KRuMnAs2 (I-4m2)

KRuMnAs2 was built from KCoMnAs2 (I-4m2; itself made from KFe2As2 by substitution) by replacing Co by Ru.

The geometry is from PBEsol (420 eV cutoff) under symmetry constraints. Values from the machine-learned potential PET-OMat-S follow a separate relaxation.

Computing times, on virtual CPUs of a shared Intel Xeon (Granite Rapids) server
Method | k-points | One run
PBEsol | 9×9×9 | 3 min on 2 CPUs
PET-OMat-S | n/a | under 1 s on 1 CPU
One run is the wall time to compute the 5-atom cell from scratch, at fixed geometry with those k-points, plus any analysis of its bands, orbitals and charges, which differs between methods.

The density of states is a broadened average over interpolated bands, and can be 20% or more from the value at the Fermi level itself. The formation energy's elemental references include antiferromagnetic fcc Mn. Bulk KRuMnAs2 was computed with parallel spins. At its relaxed geometry under PBEsol, the lower of two antiparallel starts ends within 15 meV per magnetic atom, so the true order is left open.

Tetragonal, I-4m2 (No. 119), with a = 3.843 Å, c = 13.824 Å
K 2a (0, 0, 0)
Mn 2d (1/2, 0, 1/4)
Ru 2c (0, 1/2, 1/4)
As 4e (0, 0, 0.3561)

At 0 K, PET-OMat-S finds no imaginary vibration in a supercell of 20 atoms.

Property | Method and value
Formation energy (eV/atom) | PBEsol gives −0.347, PET-OMat-S gives −0.380
Spin moment per atom (μB) | PBEsol gives 0.47
Volume per atom (Å³) | PBEsol gives 20.41, PET-OMat-S gives 21.64
Bulk modulus (GPa) | PET-OMat-S gives 40
Density of states at E_F (states/eV per atom) | PBEsol gives 0.48

It has no band gap in PBEsol, and the states at the Fermi level are mainly Mn d and Ru d.